Relaxed structures: Ga7AlAs2Sb6

One point defect at a time was put into Ga7AlAs2Sb6: Ga vacancy (site 4 of 5); As vacancy (next to 4 Ga); O interstitial. The perfect cell has 32 atoms. Its lattice was held, and the atoms relaxed.

Ga7AlAs2Sb6 (Cm), relaxed in r2SCAN:
{"group": "Cm", "cell": {"a": 14.763, "b": 8.522, "c": 7.364, "beta": 109.54}, "sites": [["Al", "2a", 0.4895, 0.5, 0.9875], ["As", "2a", 0.0648, 0.5, 0.3799], ["As", "2a", 0.3095, 0.5, 0.871], ["Ga", "2a", 0.0044, 0.5, 0.0211], ["Ga", "2a", 0.2457, 0.5, 0.5121], ["Ga", "2a", 0.2498, 0, 0.4933], ["Ga", "4b", 0.0028, 0.2622, 0.4971], ["Ga", "4b", 0.2521, 0.2599, 0.9948], ["Sb", "2a", 0.0604, 0, 0.3721], ["Sb", "2a", 0.3146, 0, 0.8766], ["Sb", "4b", 0.0627, 0.2536, 0.8764], ["Sb", "4b", 0.313, 0.2538, 0.3748]]}

Ga7AlAs2Sb6 (Cm), relaxed in PBEsol:
{"group": "Cm", "cell": {"a": 14.723, "b": 8.496, "c": 7.337, "beta": 109.56}, "sites": [["Al", "2a", 0.4892, 0.5, 0.9873], ["As", "2a", 0.0648, 0.5, 0.3798], ["As", "2a", 0.3091, 0.5, 0.8709], ["Ga", "2a", 0.0044, 0.5, 0.021], ["Ga", "2a", 0.2456, 0.5, 0.5119], ["Ga", "2a", 0.2498, 0, 0.4926], ["Ga", "4b", 0.0029, 0.2622, 0.4973], ["Ga", "4b", 0.2522, 0.2596, 0.9948], ["Sb", "2a", 0.0604, 0, 0.3725], ["Sb", "2a", 0.3147, 0, 0.8763], ["Sb", "4b", 0.0628, 0.2535, 0.8768], ["Sb", "4b", 0.3132, 0.2541, 0.375]]}

Ga7AlAs2Sb6 (Cm), relaxed in r2SCAN+D4:
{"group": "Cm", "cell": {"a": 14.701, "b": 8.486, "c": 7.333, "beta": 109.54}, "sites": [["Al", "2a", 0.4894, 0.5, 0.9874], ["As", "2a", 0.0649, 0.5, 0.38], ["As", "2a", 0.3094, 0.5, 0.871], ["Ga", "2a", 0.0045, 0.5, 0.0213], ["Ga", "2a", 0.2457, 0.5, 0.5122], ["Ga", "2a", 0.2498, 0, 0.4933], ["Ga", "4b", 0.0028, 0.2622, 0.497], ["Ga", "4b", 0.2521, 0.2599, 0.9948], ["Sb", "2a", 0.0604, 0, 0.3721], ["Sb", "2a", 0.3147, 0, 0.8767], ["Sb", "4b", 0.0627, 0.2535, 0.8764], ["Sb", "4b", 0.313, 0.254, 0.3748]]}

A neutral Ga vacancy (site 4 of 5) in Ga7AlAs2Sb6 (Cm), 32-atom cell, relaxed in r2SCAN:
31
Lattice="0 -8.5215 0 -7.3816 4.2608 0.0012 -2.4583 -4.2608 -13.8791" pbc="T T T"
Ga -6.125 -6.315 -13.824
Ga -6.125 -2.207 -13.824
Ga -2.453 -8.522 -13.716
As -2.45 -8.522 -11.229
Sb -6.273 -6.556 -11.176
Sb -2.308 -4.261 -11.233
Sb -6.273 -1.966 -11.176
Ga -3.67 -10.572 -10.467
Ga -3.67 -6.471 -10.467
Ga -7.456 -4.261 -10.357
Sb -7.291 0 -8.048
Sb -3.665 -6.43 -7.815
As -7.407 -4.261 -7.85
Sb -3.665 -2.091 -7.815
Al -5.025 -4.261 -7.057
Ga -8.508 -6.362 -7.038
Ga -8.508 -2.159 -7.038
Ga -4.933 0 -6.814
Sb -1.214 -6.413 -4.365
Sb -4.943 -4.261 -4.372
Sb -1.214 -2.109 -4.365
As -4.893 0 -4.309
Ga -2.442 -4.261 -3.504
Ga -6.092 -2.025 -3.484
Ga -6.092 2.025 -3.484
Ga -2.542 0 -3.368
Sb -2.459 -4.261 -0.839
Sb -6.166 -2.11 -0.846
As -2.52 0 -0.846
Sb -6.166 2.11 -0.846
Al -0.144 0 -0.017

A neutral Ga vacancy (site 4 of 5) in Ga7AlAs2Sb6 (Cm), 32-atom cell, relaxed in PBEsol:
31
Lattice="0 -8.4961 0 -7.3616 4.248 0.0011 -2.4518 -4.248 -13.8273" pbc="T T T"
Al -2.59 -4.248 -13.807
Ga -2.446 -8.496 -13.658
Ga -6.109 -6.302 -13.745
Ga -6.109 -2.194 -13.745
As -2.44 -8.496 -11.179
Sb -6.284 -6.599 -11.1
Sb -2.216 -4.248 -11.142
Sb -6.284 -1.897 -11.1
Ga -3.663 -10.554 -10.445
Ga -3.663 -6.438 -10.445
Ga -7.418 -4.248 -10.338
Sb -7.279 0 -8.134
Sb -3.657 -6.416 -7.795
As -7.396 -4.248 -7.834
Sb -3.657 -2.08 -7.795
Ga -8.479 -6.357 -7.026
Al -5.018 -4.248 -7.041
Ga -8.479 -2.14 -7.026
Ga -4.953 0 -6.803
Sb -1.209 -6.396 -4.358
Sb -4.931 -4.248 -4.357
Sb -1.209 -2.1 -4.358
As -4.882 0 -4.3
Ga -2.438 -4.248 -3.492
Ga -6.08 -2.019 -3.467
Ga -6.08 2.019 -3.467
Ga -2.538 0 -3.346
Sb -2.45 -4.248 -0.833
Sb -6.144 -2.108 -0.834
As -2.513 0 -0.817
Sb -6.144 2.108 -0.834

A neutral Ga vacancy (site 4 of 5) in Ga7AlAs2Sb6 (Cm), 32-atom cell, relaxed in r2SCAN+D4:
31
Lattice="0 -8.4858 0 -7.3503 4.2429 0.0011 -2.448 -4.2429 -13.8207" pbc="T T T"
Ga -6.102 -6.291 -13.76
Ga -6.102 -2.194 -13.76
Ga -2.444 -8.486 -13.656
As -2.441 -8.486 -11.18
Sb -2.276 -4.243 -11.176
Sb -6.255 -6.543 -11.12
Sb -6.255 -1.943 -11.12
Ga -3.655 -10.532 -10.427
Ga -3.655 -6.44 -10.427
Ga -7.423 -4.243 -10.318
Sb -7.258 0 -8.039
Sb -3.649 -6.403 -7.783
As -7.376 -4.243 -7.82
Sb -3.649 -2.083 -7.783
Ga -8.469 -6.338 -7.013
Al -5.005 -4.243 -7.029
Ga -8.469 -2.148 -7.013
Ga -4.916 0 -6.787
Sb -4.922 -4.243 -4.354
Sb -1.207 -6.387 -4.349
Sb -1.207 -2.099 -4.349
As -4.871 0 -4.291
Ga -2.431 -4.243 -3.491
Ga -6.066 -2.016 -3.469
Ga -6.066 2.016 -3.469
Ga -2.531 0 -3.351
Sb -2.45 -4.243 -0.837
Sb -6.142 -2.103 -0.841
As -2.513 0 -0.835
Sb -6.142 2.103 -0.841
Al -0.146 0 -0.01

A neutral As vacancy (next to 4 Ga) in Ga7AlAs2Sb6 (Cm), 32-atom cell, relaxed in r2SCAN:
31
Lattice="0 -8.5215 0 -7.3816 4.2608 0.0012 -2.4583 -4.2608 -13.8791" pbc="T T T"
Ga -2.765 -8.522 -13.093
Sb -6.112 -6.419 -11.323
Sb -2.535 -4.261 -11.342
Sb -6.112 -2.103 -11.323
Ga -3.492 -10.336 -10.76
Ga -3.492 -6.707 -10.76
Ga -7.441 0 -10.459
Ga -6.889 -4.261 -10.108
Sb -3.623 -6.469 -7.994
Sb -3.623 -2.053 -7.994
Sb -7.303 0 -7.805
As -7.303 -4.261 -7.716
Ga -8.558 -6.33 -6.999
Al -4.878 -4.261 -7.028
Ga -8.558 -2.191 -6.999
Ga -4.83 -8.522 -6.842
Sb -1.25 -6.427 -4.348
Sb -4.934 -4.261 -4.28
Sb -1.25 -2.095 -4.348
As -4.916 0 -4.331
Ga -2.43 -4.261 -3.44
Ga -6.145 -1.994 -3.441
Ga -2.592 0 -3.378
Ga -6.145 1.994 -3.441
As -2.549 0 -0.895
Sb -2.54 -4.261 -0.769
Sb -6.346 -1.946 -0.765
Sb -6.346 1.946 -0.765
Ga -3.805 -2.013 -0.086
Al -0.138 0 -0.127
Ga -3.805 2.013 -0.086

A neutral As vacancy (next to 4 Ga) in Ga7AlAs2Sb6 (Cm), 32-atom cell, relaxed in PBEsol:
31
Lattice="0 -8.4961 0 -7.3616 4.248 0.0011 -2.4518 -4.248 -13.8273" pbc="T T T"
Ga -2.764 -8.496 -12.963
Sb -6.079 -6.41 -11.28
Sb -2.567 -4.248 -11.282
Sb -6.079 -2.086 -11.28
Ga -3.451 -10.247 -10.752
Ga -3.451 -6.745 -10.752
Ga -7.443 0 -10.44
Ga -6.861 -4.248 -10.073
Sb -3.62 -6.451 -7.996
Sb -3.62 -2.045 -7.996
Sb -7.278 0 -7.79
As -7.291 -4.248 -7.68
Ga -8.544 -6.316 -6.984
Al -4.86 -4.248 -7.005
Ga -8.544 -2.18 -6.984
Ga -4.81 -8.496 -6.821
Sb -1.246 -6.41 -4.338
Sb -4.92 -4.248 -4.259
Sb -1.246 -2.086 -4.338
As -4.903 0 -4.32
Ga -2.415 -4.248 -3.408
Ga -6.127 -1.987 -3.418
Ga -2.586 0 -3.359
Ga -6.127 1.987 -3.418
As -2.54 0 -0.887
Sb -6.347 -1.912 -0.752
Sb -6.347 1.912 -0.752
Sb -2.521 -4.248 -0.749
Ga -3.803 -2.006 -0.086
Al -0.127 0 -0.119
Ga -3.803 2.006 -0.086

A neutral As vacancy (next to 4 Ga) in Ga7AlAs2Sb6 (Cm), 32-atom cell, relaxed in r2SCAN+D4:
31
Lattice="0 -8.4858 0 -7.3503 4.2429 0.0011 -2.448 -4.2429 -13.8207" pbc="T T T"
Ga -2.759 -8.486 -12.991
Sb -6.083 -6.392 -11.275
Sb -2.533 -4.243 -11.292
Sb -6.083 -2.094 -11.275
Ga -3.464 -10.276 -10.733
Ga -3.464 -6.696 -10.733
Ga -7.414 0 -10.421
Ga -6.872 -4.243 -10.07
Sb -3.608 -6.444 -7.975
Sb -3.608 -2.042 -7.975
Sb -7.271 0 -7.776
As -7.275 -4.243 -7.683
Ga -8.524 -6.304 -6.972
Al -4.854 -4.243 -7.004
Ga -8.524 -2.182 -6.972
Ga -4.807 -8.486 -6.814
Sb -1.245 -6.401 -4.331
Sb -4.912 -4.243 -4.262
Sb -1.245 -2.085 -4.331
As -4.894 0 -4.315
Ga -2.416 -4.243 -3.417
Ga -6.118 -1.984 -3.422
Ga -2.581 0 -3.362
Ga -6.118 1.984 -3.422
As -2.539 0 -0.891
Sb -2.522 -4.243 -0.756
Sb -6.326 -1.929 -0.755
Sb -6.326 1.929 -0.755
Ga -3.79 -2.004 -0.085
Al -0.136 0 -0.126
Ga -3.79 2.004 -0.085

A neutral O interstitial in Ga7AlAs2Sb6 (Cm), 32-atom cell, relaxed in r2SCAN:
33
Lattice="0 -8.5215 0 -7.3816 4.2608 0.0012 -2.4583 -4.2608 -13.8791" pbc="T T T"
Ga -2.457 -8.535 -13.767
Ga -6.06 -2.255 -13.845
As -2.551 -8.546 -11.307
Sb -6.184 -6.381 -11.256
Sb -2.465 -4.293 -11.268
Sb -6.14 -2.234 -11.204
Ga -3.63 -10.597 -10.378
Ga -3.677 -6.497 -10.421
Ga -7.633 -4.305 -10.429
Ga -7.349 -0.051 -10.424
As -7.713 -4.201 -7.959
Sb -3.79 -6.417 -7.789
O -6.063 -3.591 -7.791
Sb -3.359 -1.996 -7.76
Sb -7.268 -0.121 -7.762
Ga -1.347 -6.451 -6.94
Ga -8.287 -6.357 -6.898
Al -4.667 -4.105 -6.942
Ga -4.823 -0.072 -6.746
Sb -1.178 -6.46 -4.313
Sb -4.852 -4.282 -4.308
Sb -1.125 -2.126 -4.276
As -4.834 -0.036 -4.263
Ga -2.374 -4.289 -3.467
Ga -6.048 -2.064 -3.475
Ga -6.009 2.003 -3.441
Ga -2.495 -0.034 -3.346
As -2.465 -0.04 -0.855
Sb -2.435 -4.289 -0.832
Sb -6.15 -2.123 -0.846
Sb -6.097 2.076 -0.815
Al -0.094 -0.034 -0.058
Ga -3.648 -2.077 -0.013

A neutral O interstitial in Ga7AlAs2Sb6 (Cm), 32-atom cell, relaxed in PBEsol:
33
Lattice="0 -8.4961 0 -7.3616 4.248 0.0011 -2.4518 -4.248 -13.8273" pbc="T T T"
Ga -6.034 -2.254 -13.782
Ga -2.453 -8.504 -13.725
As -2.552 -8.525 -11.272
Sb -6.167 -6.366 -11.215
Sb -2.457 -4.285 -11.222
Sb -6.121 -2.242 -11.149
Ga -3.667 -6.483 -10.385
Ga -7.619 -4.304 -10.39
Ga -7.326 -0.058 -10.388
Ga -3.618 -10.57 -10.335
As -7.691 -4.18 -7.926
Sb -3.816 -6.388 -7.763
O -6.05 -3.495 -7.78
Sb -3.303 -1.967 -7.731
Sb -7.243 -0.146 -7.735
Ga -1.375 -6.431 -6.911
Ga -8.209 -6.348 -6.86
Al -4.658 -4.057 -6.928
Ga -4.807 -0.082 -6.72
Sb -1.177 -6.446 -4.295
Sb -4.846 -4.274 -4.299
Sb -1.121 -2.122 -4.25
As -4.821 -0.04 -4.247
Ga -2.374 -4.282 -3.46
Ga -6.032 -2.063 -3.463
Ga -5.991 1.993 -3.425
Ga -2.49 -0.036 -3.332
Sb -2.434 -4.281 -0.832
Sb -6.141 -2.118 -0.843
As -2.465 -0.049 -0.85
Sb -6.071 2.072 -0.807
Al -0.097 -0.039 -0.058
Ga -3.645 -2.079 -0.014

A neutral O interstitial in Ga7AlAs2Sb6 (Cm), 32-atom cell, relaxed in r2SCAN+D4:
33
Lattice="0 -8.4858 0 -7.3503 4.2429 0.0011 -2.448 -4.2429 -13.8207" pbc="T T T"
Ga -6.031 -2.249 -13.782
Ga -2.448 -8.497 -13.712
As -2.544 -8.511 -11.262
Sb -6.159 -6.355 -11.209
Sb -2.454 -4.277 -11.219
Sb -6.113 -2.23 -11.152
Ga -3.663 -6.471 -10.377
Ga -7.604 -4.291 -10.385
Ga -7.317 -0.054 -10.379
Ga -3.613 -10.554 -10.332
As -7.677 -4.18 -7.926
Sb -3.786 -6.388 -7.757
O -6.035 -3.544 -7.769
Sb -3.325 -1.982 -7.727
Sb -7.234 -0.129 -7.729
Ga -1.351 -6.425 -6.91
Ga -8.229 -6.332 -6.864
Al -4.647 -4.076 -6.918
Ga -4.8 -0.078 -6.716
Sb -1.176 -6.435 -4.295
Sb -4.838 -4.264 -4.295
Sb -1.12 -2.119 -4.255
As -4.813 -0.038 -4.245
Ga -2.369 -4.273 -3.455
Ga -6.025 -2.056 -3.461
Ga -5.983 1.993 -3.426
Ga -2.485 -0.035 -3.33
As -2.456 -0.043 -0.85
Sb -2.428 -4.273 -0.83
Sb -6.127 -2.115 -0.842
Sb -6.068 2.069 -0.81
Al -0.095 -0.035 -0.057
Ga -3.636 -2.07 -0.013
